Relaxed structures: Zn6S5Se

In Zn6S5Se, every Zn atom was replaced by Cd or Hg. Each began in the structure of Zn6S5Se, and the atoms and the lattice relaxed within its symmetry.

Zn6S5Se (Pmm2), relaxed in r2SCAN (our DFT code):
{"group": "Pmm2", "cell": {"a": 3.843, "b": 11.537, "c": 5.431}, "sites": [["S", "1c", 0.5, 0, 0.2512], ["S", "2g", 0, 0.1634, 0.7499], ["S", "2h", 0.5, 0.3288, 0.2496], ["Se", "1b", 0, 0.5, 0.7506], ["Zn", "1a", 0, 0, 0.0038], ["Zn", "1d", 0.5, 0.5, 0.4795], ["Zn", "2g", 0, 0.3258, 0.0046], ["Zn", "2h", 0.5, 0.1649, 0.5035]]}

Zn6S5Se (Pmm2), relaxed in PBEsol (our DFT code):
{"group": "Pmm2", "cell": {"a": 3.82, "b": 11.468, "c": 5.398}, "sites": [["S", "1c", 0.5, 0, 0.2512], ["S", "2g", 0, 0.1633, 0.7498], ["S", "2h", 0.5, 0.3288, 0.2496], ["Se", "1b", 0, 0.5, 0.7509], ["Zn", "1a", 0, 0, 0.0039], ["Zn", "1d", 0.5, 0.5, 0.4789], ["Zn", "2g", 0, 0.3255, 0.0047], ["Zn", "2h", 0.5, 0.1649, 0.5035]]}

Zn6S5Se (Pmm2), relaxed in PBEsol+U (VASP):
{"group": "Pmm2", "cell": {"a": 3.764, "b": 11.302, "c": 5.319}, "sites": [["S", "1c", 0.5, 0, 0.2512], ["S", "2g", 0, 0.1632, 0.7498], ["S", "2h", 0.5, 0.3285, 0.2496], ["Se", "1b", 0, 0.5, 0.751], ["Zn", "1a", 0, 0, 0.0038], ["Zn", "1d", 0.5, 0.5, 0.4782], ["Zn", "2g", 0, 0.3251, 0.0049], ["Zn", "2h", 0.5, 0.1648, 0.5036]]}

Zn6S5Se (Pmm2), relaxed in HSE06 (VASP):
{"group": "Pmm2", "cell": {"a": 3.869, "b": 11.611, "c": 5.47}, "sites": [["S", "1c", 0.5, 0, 0.2513], ["S", "2g", 0, 0.1635, 0.7501], ["S", "2h", 0.5, 0.3288, 0.2494], ["Se", "1b", 0, 0.5, 0.75], ["Zn", "1a", 0, 0, 0.004], ["Zn", "1d", 0.5, 0.5, 0.4793], ["Zn", "2g", 0, 0.3261, 0.0044], ["Zn", "2h", 0.5, 0.1648, 0.5038]]}

Cd6S5Se (Pmm2), relaxed in PBEsol (our DFT code):
{"group": "Pmm2", "cell": {"a": 4.149, "b": 12.455, "c": 5.861}, "sites": [["Cd", "1a", 0, 0, 0.0048], ["Cd", "1d", 0.5, 0.5, 0.4798], ["Cd", "2g", 0, 0.3264, 0.0037], ["Cd", "2h", 0.5, 0.165, 0.5037], ["S", "1c", 0.5, 0, 0.2514], ["S", "2g", 0, 0.1634, 0.7497], ["S", "2h", 0.5, 0.3289, 0.2495], ["Se", "1b", 0, 0.5, 0.751]]}

Cd6S5Se (Pmm2), relaxed in PBEsol+U (VASP):
{"group": "Pmm2", "cell": {"a": 4.155, "b": 12.47, "c": 5.869}, "sites": [["Cd", "1a", 0, 0, 0.0047], ["Cd", "1d", 0.5, 0.5, 0.4799], ["Cd", "2g", 0, 0.3264, 0.0038], ["Cd", "2h", 0.5, 0.165, 0.5037], ["S", "1c", 0.5, 0, 0.2513], ["S", "2g", 0, 0.1634, 0.7496], ["S", "2h", 0.5, 0.3289, 0.2495], ["Se", "1b", 0, 0.5, 0.751]]}

Cd6S5Se (Pmm2), relaxed in HSE06 (VASP):
{"group": "Pmm2", "cell": {"a": 4.195, "b": 12.591, "c": 5.929}, "sites": [["Cd", "1a", 0, 0, 0.0045], ["Cd", "1d", 0.5, 0.5, 0.4808], ["Cd", "2g", 0, 0.3267, 0.0036], ["Cd", "2h", 0.5, 0.1651, 0.5035], ["S", "1c", 0.5, 0, 0.2514], ["S", "2g", 0, 0.1636, 0.7498], ["S", "2h", 0.5, 0.3291, 0.2494], ["Se", "1b", 0, 0.5, 0.7507]]}

Hg6S5Se (Pmm2), relaxed in PBEsol (our DFT code):
{"group": "Pmm2", "cell": {"a": 4.181, "b": 12.563, "c": 5.919}, "sites": [["Hg", "1a", 0, 0, 0.0068], ["Hg", "1d", 0.5, 0.5, 0.4777], ["Hg", "2g", 0, 0.3264, 0.0028], ["Hg", "2h", 0.5, 0.1654, 0.5043], ["S", "1c", 0.5, 0, 0.2521], ["S", "2g", 0, 0.1632, 0.7499], ["S", "2h", 0.5, 0.329, 0.2493], ["Se", "1b", 0, 0.5, 0.7507]]}

Hg6S5Se (Pmm2), relaxed in PBEsol+U (VASP):
{"group": "Pmm2", "cell": {"a": 4.19, "b": 12.592, "c": 5.932}, "sites": [["Hg", "1a", 0, 0, 0.0067], ["Hg", "1d", 0.5, 0.5, 0.478], ["Hg", "2g", 0, 0.3264, 0.0027], ["Hg", "2h", 0.5, 0.1654, 0.5042], ["S", "1c", 0.5, 0, 0.2521], ["S", "2g", 0, 0.1632, 0.7499], ["S", "2h", 0.5, 0.329, 0.2493], ["Se", "1b", 0, 0.5, 0.7507]]}

Hg6S5Se (Pmm2), relaxed in HSE06 (VASP):
{"group": "Pmm2", "cell": {"a": 4.226, "b": 12.672, "c": 5.964}, "sites": [["Hg", "1a", 0, 0, 0.0063], ["Hg", "1d", 0.5, 0.5, 0.4802], ["Hg", "2g", 0, 0.327, 0.0027], ["Hg", "2h", 0.5, 0.1656, 0.5041], ["S", "1c", 0.5, 0, 0.2518], ["S", "2g", 0, 0.1634, 0.7498], ["S", "2h", 0.5, 0.3292, 0.2491], ["Se", "1b", 0, 0.5, 0.7502]]}
